Relaxed structures: MoSiC2

One point defect at a time was put into MoSiC2: C vacancy (next to 3 Mo and 1 Si); Mo vacancy (site 1 of 2); Mo interstitial. The perfect cell has 32 atoms. Its lattice was held, and the atoms relaxed.

MoSiC2 (R3m), relaxed in r2SCAN (VASP):
{"group": "R3m", "cell": {"a": 3.118, "c": 32.87}, "sites": [["C", "3a", 0, 0, 0.242], ["C", "3a", 0, 0, 0.4996], ["C", "3a", 0, 0, 0.7568], ["C", "3a", 0, 0, 0.9977], ["Mo", "3a", 0, 0, 0.6921], ["Mo", "3a", 0, 0, 0.937], ["Si", "3a", 0, 0, 0.184], ["Si", "3a", 0, 0, 0.4408]]}

MoSiC2 (R3m), relaxed in PBEsol (GPAW):
{"group": "R3m", "cell": {"a": 3.104, "c": 32.794}, "sites": [["C", "3a", 0, 0, 0.0024], ["C", "3a", 0, 0, 0.2438], ["C", "3a", 0, 0, 0.5005], ["C", "3a", 0, 0, 0.7577], ["Mo", "3a", 0, 0, 0.0627], ["Mo", "3a", 0, 0, 0.3078], ["Si", "3a", 0, 0, 0.5594], ["Si", "3a", 0, 0, 0.8159]]}

A neutral C vacancy (next to 3 Mo and 1 Si) in MoSiC2 (R3m), 32-atom cell, relaxed in r2SCAN (VASP):
{"group": "R3m", "cell": {"a": 6.236, "c": 32.87}, "sites": [["C", "3a", 0, 0, 0.4999], ["C", "3a", 0, 0, 0.7574], ["C", "3a", 0, 0, 0], ["C", "9b", 0.0003, 0.5002, 0.7565], ["C", "9b", 0.0058, 0.5029, 0.2427], ["C", "9b", 0.1671, 0.3342, 0.8337], ["C", "9b", 0.1728, 0.3456, 0.3285], ["Mo", "3a", 0, 0, 0.6926], ["Mo", "3a", 0, 0, 0.9369], ["Mo", "9b", 0.0374, 0.5187, 0.9362], ["Mo", "9b", 0.172, 0.3439, 0.0245], ["Si", "3a", 0, 0, 0.1861], ["Si", "3a", 0, 0, 0.441], ["Si", "9b", 0.0001, 0.5001, 0.185], ["Si", "9b", 0.1671, 0.3342, 0.7745]]}

A neutral C vacancy (next to 3 Mo and 1 Si) in MoSiC2 (R3m), 32-atom cell, relaxed in PBEsol (GPAW):
{"group": "R3m", "cell": {"a": 6.208, "c": 32.794}, "sites": [["C", "3a", 0, 0, 0.0001], ["C", "3a", 0, 0, 0.2433], ["C", "3a", 0, 0, 0.5002], ["C", "9b", 0.0015, 0.5008, 0.4996], ["C", "9b", 0.0124, 0.5062, 0.005], ["C", "9b", 0.1669, 0.3337, 0.5776], ["C", "9b", 0.1704, 0.3408, 0.0901], ["Mo", "3a", 0, 0, 0.0623], ["Mo", "3a", 0, 0, 0.3074], ["Mo", "9b", 0.0112, 0.5056, 0.3089], ["Mo", "9b", 0.185, 0.3701, 0.3974], ["Si", "3a", 0, 0, 0.5593], ["Si", "3a", 0, 0, 0.8127], ["Si", "9b", 0.001, 0.5005, 0.5589], ["Si", "9b", 0.1668, 0.3335, 0.1482]]}

A neutral Mo vacancy (site 1 of 2) in MoSiC2 (R3m), 32-atom cell, relaxed in r2SCAN (VASP):
{"group": "R3m", "cell": {"a": 6.236, "c": 32.87}, "sites": [["C", "3a", 0, 0, 0.0048], ["C", "3a", 0, 0, 0.2412], ["C", "3a", 0, 0, 0.4989], ["C", "3a", 0, 0, 0.7572], ["C", "9b", 0.0009, 0.5004, 0.4997], ["C", "9b", 0.0267, 0.5133, 0.2421], ["C", "9b", 0.1667, 0.3334, 0.0898], ["C", "9b", 0.1693, 0.3385, 0.33], ["Mo", "3a", 0, 0, 0.6933], ["Mo", "9b", 0.0006, 0.5003, 0.9353], ["Mo", "9b", 0.1684, 0.3368, 0.0249], ["Si", "3a", 0, 0, 0.1835], ["Si", "3a", 0, 0, 0.4411], ["Si", "9b", 0.001, 0.5005, 0.4411], ["Si", "9b", 0.0016, 0.5008, 0.1847]]}

A neutral Mo vacancy (site 1 of 2) in MoSiC2 (R3m), 32-atom cell, relaxed in PBEsol (GPAW):
{"group": "R3m", "cell": {"a": 6.208, "c": 32.794}, "sites": [["C", "3a", 0, 0, 0.2433], ["C", "3a", 0, 0, 0.5011], ["C", "3a", 0, 0, 0.7586], ["C", "3a", 0, 0, 0.9959], ["C", "9b", 0.0063, 0.5031, 0.0034], ["C", "9b", 0.1668, 0.3336, 0.5775], ["C", "9b", 0.1672, 0.3344, 0.8337], ["C", "9b", 0.1792, 0.3583, 0.0906], ["Mo", "3a", 0, 0, 0.3066], ["Mo", "9b", 0.004, 0.502, 0.3084], ["Mo", "9b", 0.1673, 0.3347, 0.3976], ["Si", "3a", 0, 0, 0.5592], ["Si", "3a", 0, 0, 0.8164], ["Si", "9b", 0.1671, 0.3341, 0.8924], ["Si", "9b", 0.1675, 0.3351, 0.1484]]}

A neutral Mo interstitial in MoSiC2 (R3m), 32-atom cell, relaxed in r2SCAN (VASP):
33
Lattice="6.2359 0 0 3.1179 -5.4004 0 -3.1179 1.8001 -10.9567" pbc="T T T"
C 2.702 1.668 -10.818
Mo 4.244 -2.391 -10.47
C -0.854 -0.597 -10.45
Mo 1.121 -2.316 -10.381
Mo 3.438 0.129 -9.771
Mo -0.433 1.308 -9.239
C 1.365 -2.789 -7.951
C 4.416 -2.81 -7.973
C 2.938 -0.087 -7.794
C -0.179 -0.075 -7.678
Si -0.217 -1.909 -7.411
Si 2.928 -1.885 -7.294
Si -1.773 0.801 -7.168
Si 1.394 0.815 -7.227
C 6.118 -1.889 -5.478
C 2.987 -1.875 -5.396
C 1.452 0.847 -5.341
C 4.556 0.854 -5.341
Si 4.583 -0.98 -4.861
Si 3.009 -3.657 -4.759
Si 6.132 -3.637 -4.789
Si 1.423 -0.979 -4.792
C 6.371 -3.581 -2.952
C 4.769 -0.937 -3.019
C 3.015 -3.653 -2.896
C 1.426 -0.998 -2.901
Mo 4.734 -2.787 -2.155
Mo 3.125 -0.067 -2.178
Mo -0.005 -0.034 -1.881
Mo 1.672 -2.746 -1.694
C 5.691 -5.299 -0.299
C 5.739 -2.879 -0.299
Mo 4.094 -1.469 -0.079

A neutral Mo interstitial in MoSiC2 (R3m), 32-atom cell, relaxed in PBEsol (GPAW):
33
Lattice="6.208 0 0 3.104 -5.3763 0 -3.104 1.7921 -10.9313" pbc="T T T"
C 2.753 1.672 -10.791
Mo 4.339 -2.355 -10.39
Mo 1.181 -2.279 -10.313
C -0.722 -0.603 -10.271
Mo 3.454 0.113 -9.759
Mo -0.382 1.301 -9.197
C 1.356 -2.781 -7.986
C 4.383 -2.813 -8.013
C 2.925 -0.088 -7.799
C -0.185 -0.097 -7.667
Si -0.228 -1.924 -7.418
Si 2.901 -1.879 -7.299
Si -1.771 0.799 -7.163
Si 1.386 0.795 -7.222
C 6.071 -1.888 -5.486
C 2.957 -1.873 -5.4
C 1.417 0.845 -5.338
C 4.525 0.851 -5.332
Si 4.542 -0.981 -4.854
Si 6.079 -3.629 -4.795
Si 1.399 -0.978 -4.804
Si 2.975 -3.636 -4.722
C 6.322 -3.564 -2.968
C 4.714 -0.925 -3.002
C 1.42 -0.975 -2.92
C 2.923 -3.618 -2.841
Mo 3.064 -0.073 -2.158
Mo 4.659 -2.779 -2.143
Mo -0.033 -0.012 -1.865
Mo 1.458 -2.684 -1.717
C 5.735 -5.276 -0.252
C 5.805 -2.907 -0.341
Mo 4.148 -1.453 -0.085
